Computed properties of Ru2IrRhCo4Al8 (Pmm2)

Ru2IrRhCo4Al8 was built from RuRhCo2Al4 (Pmm2; itself made from RuAl by substitution) by replacing 50% of the Rh by Ir in an ordered pattern.

The geometry is from PBEsol (VASP, 450 eV cutoff) under symmetry constraints. Single-point runs followed with r2SCAN (GPAW). Values from the machine-learned potential PET-OMat-S follow a separate relaxation.

Computing times, on virtual CPUs of a shared server
Method | k-points | One run
PBEsol (VASP) | 11×8×2 | not given
r2SCAN (GPAW) | 11×8×2 | 13 min on 8 CPUs
PET-OMat-S | n/a | under 1 s on 1 CPU
One run is the wall time to compute the 16-atom cell from scratch, at fixed geometry with those k-points, plus any analysis of its bands, orbitals and charges, which differs between methods.

The density of states is a broadened average over interpolated bands, and can be 20% or more from the value at the Fermi level itself. The properties listed below are for a state with no moment on Co. A review of the runs doubts the density of states, as the average over energy may be far from the value at the Fermi level itself, and can even change the other way.

The crystal is orthorhombic (Pmm2). Its primitive cell in extended XYZ format, in Å:
16
Lattice="0 0 2.9301 4.1033 0 0 0 16.3683 0" pbc="T T T"
Al 0 16.264 0
Al 2.052 2.01 0
Al 0 4.125 0
Al 2.052 6.292 0
Al 0 8.305 0
Al 2.052 10.263 0
Al 0 12.242 0
Al 2.052 14.168 0
Co 2.052 8.337 1.465
Co 0 10.286 1.465
Co 2.052 12.225 1.465
Co 0 14.2 1.465
Ru 0 1.982 1.465
Ru 0 6.27 1.465
Ir 2.052 4.139 1.465
Rh 2.052 16.207 1.465

Formation energy (eV/atom): PBEsol gives −0.734, PET-OMat-S gives −0.726
Volume per atom (Å³): PBEsol gives 12.30, PET-OMat-S gives 12.65
Bulk modulus (GPa): PET-OMat-S gives 188
Density of states within 0.4 eV of E_F (states/eV per atom): PBEsol gives 0.40, r2SCAN gives 0.32

It has no band gap in PBEsol, and the states at the Fermi level are mainly Co d and Ru d.

At 0 K, PET-OMat-S finds no imaginary vibration in a supercell of 64 atoms.